Relaxed structures: La8Ge3AsTe4

One point defect at a time was put into La8Ge3AsTe4: Ge vacancy; Te vacancy (site 1 of 2); Te vacancy (site 2 of 2). The perfect cell has 32 atoms. Its lattice was held, and the atoms relaxed.

La8Ge3AsTe4 (R-3m), relaxed in r2SCAN:
{"group": "R-3m", "cell": {"a": 8.982, "c": 22.485}, "sites": [["As", "3b", 0, 0, 0.5], ["Ge", "9d", 0, 0.5, 0.5], ["La", "6c", 0, 0, 0.2416], ["La", "18h", 0.0022, 0.5011, 0.7589], ["Te", "3a", 0, 0, 0], ["Te", "9e", 0, 0.5, 0]]}

La8Ge3AsTe4 (R-3m), relaxed in PBEsol:
{"group": "R-3m", "cell": {"a": 8.845, "c": 22.061}, "sites": [["As", "3b", 0, 0, 0.5], ["Ge", "9d", 0, 0.5, 0.5], ["La", "6c", 0, 0, 0.2426], ["La", "18h", 0.0012, 0.5006, 0.7579], ["Te", "3a", 0, 0, 0], ["Te", "9e", 0, 0.5, 0]]}

La8Ge3AsTe4 (R-3m), relaxed in r2SCAN+rVV10:
{"group": "R-3m", "cell": {"a": 8.941, "c": 22.367}, "sites": [["As", "3b", 0, 0, 0.5], ["Ge", "9d", 0, 0.5, 0.5], ["La", "6c", 0, 0, 0.2418], ["La", "18h", 0.002, 0.501, 0.7586], ["Te", "3a", 0, 0, 0], ["Te", "9e", 0, 0.5, 0]]}

A neutral Ge vacancy in La8Ge3AsTe4 (R-3m), 32-atom cell, relaxed in r2SCAN:
{"group": "C2/m", "cell": {"a": 15.557, "b": 8.982, "c": 15.862, "beta": 109.08}, "sites": [["As", "2b", 0, 0.5, 0], ["As", "2c", 0, 0, 0.5], ["Ge", "2a", 0, 0, 0], ["Ge", "4e", 0.25, 0.25, 0], ["Ge", "4f", 0.25, 0.25, 0.5], ["La", "4i", 0.1289, 0, 0.8877], ["La", "4i", 0.1299, 0, 0.3878], ["La", "4i", 0.1306, 0.5, 0.8885], ["La", "4i", 0.1327, 0.5, 0.3874], ["La", "8j", 0.121, 0.2479, 0.1117], ["La", "8j", 0.1239, 0.2444, 0.6129], ["Te", "4i", 0.2481, 0.5, 0.7482], ["Te", "4i", 0.2498, 0, 0.7486], ["Te", "8j", 0.0001, 0.2519, 0.7483]]}

A neutral Ge vacancy in La8Ge3AsTe4 (R-3m), 32-atom cell, relaxed in PBEsol:
{"group": "C2/m", "cell": {"a": 15.321, "b": 8.845, "c": 15.568, "beta": 109.15}, "sites": [["As", "2b", 0, 0.5, 0], ["As", "2c", 0, 0, 0.5], ["Ge", "2a", 0, 0, 0], ["Ge", "4e", 0.25, 0.25, 0], ["Ge", "4f", 0.25, 0.25, 0.5], ["La", "4i", 0.1285, 0, 0.8863], ["La", "4i", 0.1291, 0, 0.3864], ["La", "4i", 0.1297, 0.5, 0.8871], ["La", "4i", 0.1316, 0.5, 0.3862], ["La", "8j", 0.1212, 0.2489, 0.1131], ["La", "8j", 0.1235, 0.2453, 0.6139], ["Te", "4i", 0.2484, 0.5, 0.7485], ["Te", "4i", 0.2496, 0, 0.7485], ["Te", "8j", 0.0001, 0.2516, 0.7487]]}

A neutral Te vacancy (site 1 of 2) in La8Ge3AsTe4 (R-3m), 32-atom cell, relaxed in r2SCAN:
{"group": "R-3m", "cell": {"a": 8.982, "c": 44.97}, "sites": [["As", "6c", 0, 0, 0.2512], ["Ge", "18h", 0.001, 0.5005, 0.7496], ["La", "6c", 0, 0, 0.1207], ["La", "6c", 0, 0, 0.379], ["La", "18h", 0.0024, 0.5012, 0.1205], ["La", "18h", 0.0025, 0.5013, 0.6206], ["Te", "3b", 0, 0, 0.5], ["Te", "9d", 0, 0.5, 0.5], ["Te", "9e", 0, 0.5, 0]]}

A neutral Te vacancy (site 1 of 2) in La8Ge3AsTe4 (R-3m), 32-atom cell, relaxed in PBEsol:
{"group": "R-3m", "cell": {"a": 8.845, "c": 44.121}, "sites": [["As", "6c", 0, 0, 0.2513], ["Ge", "18h", 0.0011, 0.5006, 0.7496], ["La", "6c", 0, 0, 0.1213], ["La", "6c", 0, 0, 0.3786], ["La", "18h", 0.0004, 0.5002, 0.6208], ["La", "18h", 0.0016, 0.5008, 0.1211], ["Te", "3b", 0, 0, 0.5], ["Te", "9d", 0, 0.5, 0.5], ["Te", "9e", 0, 0.5, 0]]}

A neutral Te vacancy (site 2 of 2) in La8Ge3AsTe4 (R-3m), 32-atom cell, relaxed in r2SCAN:
{"group": "C2/m", "cell": {"a": 15.557, "b": 8.982, "c": 15.862, "beta": 109.08}, "sites": [["As", "4i", 0.2496, 0, 0.7493], ["Ge", "4i", 0.2491, 0.5, 0.7466], ["Ge", "8j", 0.0001, 0.2492, 0.7489], ["La", "4i", 0.1195, 0.5, 0.3621], ["La", "4i", 0.1197, 0, 0.8617], ["La", "4i", 0.1206, 0, 0.3617], ["La", "4i", 0.1208, 0.5, 0.8626], ["La", "8j", 0.1284, 0.2488, 0.138], ["La", "8j", 0.1298, 0.2526, 0.6394], ["Te", "2a", 0, 0, 0], ["Te", "2b", 0, 0.5, 0], ["Te", "2d", 0, 0.5, 0.5], ["Te", "4e", 0.25, 0.25, 0], ["Te", "4f", 0.25, 0.25, 0.5]]}

A neutral Te vacancy (site 2 of 2) in La8Ge3AsTe4 (R-3m), 32-atom cell, relaxed in PBEsol:
{"group": "C2/m", "cell": {"a": 15.321, "b": 8.845, "c": 15.568, "beta": 109.15}, "sites": [["As", "4i", 0.2495, 0, 0.7492], ["Ge", "4i", 0.2488, 0.5, 0.7458], ["Ge", "8j", 0, 0.2491, 0.7488], ["La", "4i", 0.1206, 0.5, 0.3635], ["La", "4i", 0.1207, 0, 0.8634], ["La", "4i", 0.121, 0, 0.3628], ["La", "4i", 0.1213, 0.5, 0.864], ["La", "8j", 0.1284, 0.2494, 0.1366], ["La", "8j", 0.1295, 0.2517, 0.6383], ["Te", "2a", 0, 0, 0], ["Te", "2b", 0, 0.5, 0], ["Te", "2d", 0, 0.5, 0.5], ["Te", "4e", 0.25, 0.25, 0], ["Te", "4f", 0.25, 0.25, 0.5]]}

A neutral Te vacancy (site 2 of 2) in La8Ge3AsTe4 (R-3m), 32-atom cell, relaxed in r2SCAN+rVV10:
{"group": "C2/m", "cell": {"a": 15.487, "b": 8.941, "c": 15.78, "beta": 109.1}, "sites": [["As", "4i", 0.2496, 0, 0.7493], ["Ge", "4i", 0.2489, 0.5, 0.746], ["Ge", "8j", 0.0001, 0.2492, 0.7489], ["La", "4i", 0.1197, 0.5, 0.3624], ["La", "4i", 0.1199, 0, 0.8621], ["La", "4i", 0.1204, 0, 0.3625], ["La", "4i", 0.1209, 0.5, 0.8627], ["La", "8j", 0.1285, 0.2487, 0.1379], ["La", "8j", 0.1293, 0.2517, 0.6386], ["Te", "2a", 0, 0, 0], ["Te", "2b", 0, 0.5, 0], ["Te", "2d", 0, 0.5, 0.5], ["Te", "4e", 0.25, 0.25, 0], ["Te", "4f", 0.25, 0.25, 0.5]]}
